Relaxed structures: La2SnGe2

In La2SnGe2, a fraction x of the Sn atoms was replaced by Pb. Every composition used one cell of 10 atoms with 2 of these sites, and the atoms and the lattice relaxed.

La2SnGe2 (P4/mbm), relaxed in PBEsol (VASP):
{"group": "P4/mbm", "cell": {"a": 7.548, "c": 4.454}, "sites": [["Ge", "4h", 0.1185, 0.3815, 0.5], ["La", "4g", 0.1803, 0.6803, 0], ["Sn", "2b", 0, 0, 0.5]]}

La2SnGe2 (P4/mbm), relaxed in MS-PBEl (VASP):
{"group": "P4/mbm", "cell": {"a": 7.664, "c": 4.466}, "sites": [["Ge", "4h", 0.1153, 0.3847, 0.5], ["La", "4g", 0.1812, 0.6812, 0], ["Sn", "2b", 0, 0, 0.5]]}

La4SnPbGe4 (P4/m), relaxed in PBEsol (VASP):
{"group": "P4/m", "cell": {"a": 7.655, "c": 4.406}, "sites": [["Ge", "4k", 0.1187, 0.3855, 0.5], ["La", "4j", 0.1824, 0.6783, 0], ["Pb", "1b", 0, 0, 0.5], ["Sn", "1d", 0.5, 0.5, 0.5]]}

La4SnPbGe4 (P4/m), relaxed in MS-PBEl (VASP):
{"group": "P4/m", "cell": {"a": 7.742, "c": 4.44}, "sites": [["Ge", "4k", 0.1171, 0.3868, 0.5], ["La", "4j", 0.1827, 0.6781, 0], ["Pb", "1b", 0, 0, 0.5], ["Sn", "1d", 0.5, 0.5, 0.5]]}

La2PbGe2 (P4/mbm), relaxed in PBEsol (VASP):
{"group": "P4/mbm", "cell": {"a": 7.734, "c": 4.378}, "sites": [["Ge", "4h", 0.1151, 0.3849, 0.5], ["La", "4g", 0.1801, 0.6801, 0], ["Pb", "2b", 0, 0, 0.5]]}

La2PbGe2 (P4/mbm), relaxed in MS-PBEl (VASP):
{"group": "P4/mbm", "cell": {"a": 7.786, "c": 4.439}, "sites": [["Ge", "4h", 0.1155, 0.3845, 0.5], ["La", "4g", 0.1795, 0.6795, 0], ["Pb", "2b", 0, 0, 0.5]]}
